Relaxed structures: GaAs

In GaAs, one Ga atom in 16 was replaced by Ca or Sc. All runs used one cell of 32 atoms, in which the atoms and the lattice relaxed.

Ca substituting for Ga in GaAs (Pa-3), 1 in 16, relaxed in r2SCAN (VASP):
{"group": "R3", "cell": {"a": 9.982, "c": 23.904}, "sites": [["As", "3a", 0, 0, 0.1807], ["As", "3a", 0, 0, 0.3192], ["As", "3a", 0, 0, 0.681], ["As", "3a", 0, 0, 0.8279], ["As", "9b", 0.0205, 0.2582, 0.4396], ["As", "9b", 0.0239, 0.2884, 0.9374], ["As", "9b", 0.0846, 0.6744, 0.2252], ["As", "9b", 0.1002, 0.699, 0.7238], ["Ca", "3a", 0, 0, 0.9518], ["Ga", "3a", 0, 0, 0.0812], ["Ga", "3a", 0, 0, 0.4209], ["Ga", "3a", 0, 0, 0.5787], ["Ga", "9b", 0.0318, 0.2654, 0.6908], ["Ga", "9b", 0.0589, 0.4552, 0.8582], ["Ga", "9b", 0.1085, 0.7132, 0.9719], ["Ga", "9b", 0.1179, 0.7139, 0.4726]]}

Ca substituting for Ga in GaAs (Pa-3), 1 in 16, relaxed in PBEsol (GPAW):
{"group": "R3", "cell": {"a": 9.95, "c": 23.895}, "sites": [["As", "3a", 0, 0, 0.1849], ["As", "3a", 0, 0, 0.3167], ["As", "3a", 0, 0, 0.6829], ["As", "3a", 0, 0, 0.8335], ["As", "9b", 0.0015, 0.7493, 0.5589], ["As", "9b", 0.0147, 0.2551, 0.4382], ["As", "9b", 0.0185, 0.2824, 0.9351], ["As", "9b", 0.0985, 0.6954, 0.7245], ["Ca", "3a", 0, 0, 0.958], ["Ga", "3a", 0, 0, 0.0846], ["Ga", "3a", 0, 0, 0.4195], ["Ga", "3a", 0, 0, 0.5796], ["Ga", "9b", 0.0329, 0.267, 0.6898], ["Ga", "9b", 0.0555, 0.4577, 0.8578], ["Ga", "9b", 0.1079, 0.7144, 0.9712], ["Ga", "9b", 0.1222, 0.7162, 0.4714]]}

Sc substituting for Ga in GaAs (Pa-3), 1 in 16, relaxed in r2SCAN (VASP):
{"group": "R3", "cell": {"a": 9.934, "c": 23.931}, "sites": [["As", "3a", 0, 0, 0.1772], ["As", "3a", 0, 0, 0.3199], ["As", "3a", 0, 0, 0.6797], ["As", "3a", 0, 0, 0.8282], ["As", "9b", 0.0226, 0.2602, 0.4401], ["As", "9b", 0.0241, 0.2777, 0.939], ["As", "9b", 0.0912, 0.6837, 0.2256], ["As", "9b", 0.0973, 0.6966, 0.7248], ["Ga", "3a", 0, 0, 0.0771], ["Ga", "3a", 0, 0, 0.4209], ["Ga", "3a", 0, 0, 0.5787], ["Ga", "9b", 0.0356, 0.2666, 0.692], ["Ga", "9b", 0.0535, 0.2719, 0.1917], ["Ga", "9b", 0.1061, 0.7101, 0.9728], ["Ga", "9b", 0.1124, 0.7124, 0.474], ["Sc", "3a", 0, 0, 0.9383]]}

Sc substituting for Ga in GaAs (Pa-3), 1 in 16, relaxed in PBEsol (GPAW):
{"group": "R3", "cell": {"a": 9.921, "c": 23.831}, "sites": [["As", "3a", 0, 0, 0.1799], ["As", "3a", 0, 0, 0.3173], ["As", "3a", 0, 0, 0.6821], ["As", "3a", 0, 0, 0.8368], ["As", "9b", 0.0197, 0.2717, 0.9363], ["As", "9b", 0.0204, 0.2585, 0.4385], ["As", "9b", 0.0904, 0.6792, 0.2256], ["As", "9b", 0.0963, 0.6946, 0.7249], ["Ga", "3a", 0, 0, 0.0787], ["Ga", "3a", 0, 0, 0.4198], ["Ga", "3a", 0, 0, 0.5795], ["Ga", "9b", 0.0355, 0.2678, 0.6903], ["Ga", "9b", 0.056, 0.2739, 0.1906], ["Ga", "9b", 0.1058, 0.7112, 0.9719], ["Ga", "9b", 0.1172, 0.7127, 0.474], ["Sc", "3a", 0, 0, 0.9499]]}
